Crystal record: Cd2GeS4 (I-4)

Cd2GeS4 was derived from Cd2GeSe4 (I-4) by replacing Se by S.

Method
The geometry is from HSE06 (our DFT code, 420 eV cutoff) under symmetry constraints. Single-point runs followed with SCAN (VASP). Values from r2SCAN (our DFT code) and the machine-learned potential PET-MAD-S 1.6 follow a separate relaxation.

Computing times, on virtual CPUs of a shared Intel Xeon server
Method | k-points | One run
HSE06 (our DFT code) | 3×3×3 | 67 s on 1 CPU
r2SCAN (our DFT code) | 6×6×6 | 2.6 min on 1 CPU
SCAN (VASP) | 6×6×6 | not given
HLE17 (VASP) | 6×6×6 | not given
RS-DDH (our DFT code) | 4×4×4 | 1.7 min on 2 CPUs
PET-MAD-S 1.6 | n/a | under 1 s on 1 CPU
One run is the wall time to compute the 7-atom cell from scratch, at fixed geometry with those k-points, plus any analysis of its bands, orbitals and charges, which differs between methods. One run of RS-DDH (our DFT code) leaves out the run for its permittivity. Semilocal runs correct the energies, forces and stresses of HSE06 (our DFT code) for a coarse k-mesh, and a single run's time leaves them out.

The formation energy's elemental references include the S8 molecule. The HSE06 k-mesh is coarse, which can put its gap about 0.05 eV off.

Properties
Property | Method and value
Band gap (eV) | HSE06 gives 2.79, r2SCAN gives 2.18, SCAN gives 2.09
Formation energy (eV/atom) | HSE06 gives −0.605, r2SCAN gives −0.648, PET-MAD-S 1.6 gives −0.653
Volume per atom (Å³) | HSE06 gives 24.30, r2SCAN gives 23.95, PET-MAD-S 1.6 gives 24.00
Bulk modulus (GPa) | PET-MAD-S 1.6 gives 37
Harmonic-mean electron mass (m_e) | r2SCAN gives 0.226, SCAN gives 0.226
Harmonic-mean hole mass (m_e) | SCAN gives 1.19
Shear modulus (GPa) | PET-MAD-S 1.6 gives 18
Debye temperature from elasticity (K) | PET-MAD-S 1.6 gives 237

HLE17 in the program VASP disagrees on the harmonic-mean hole mass, giving 1.52 m_e. LDA in the program VASP disagrees on the volume per atom, giving 22.13 Å³.

Stability
At 0 K, HSE06 finds no imaginary vibration at the zone centre.

Structure
Tetragonal, I-4 (No. 82), with a = 5.503 Å, c = 11.238 Å
Ge 2b (0, 0, 1/2)
S 8g (0.204, 0.244, 0.3770)
Cd 2a (0, 0, 0), 2d (1/2, 0, 1/4)

Cd has 4 S at 2.55 to 2.56 Å; Ge has 4 S at 2.23 Å.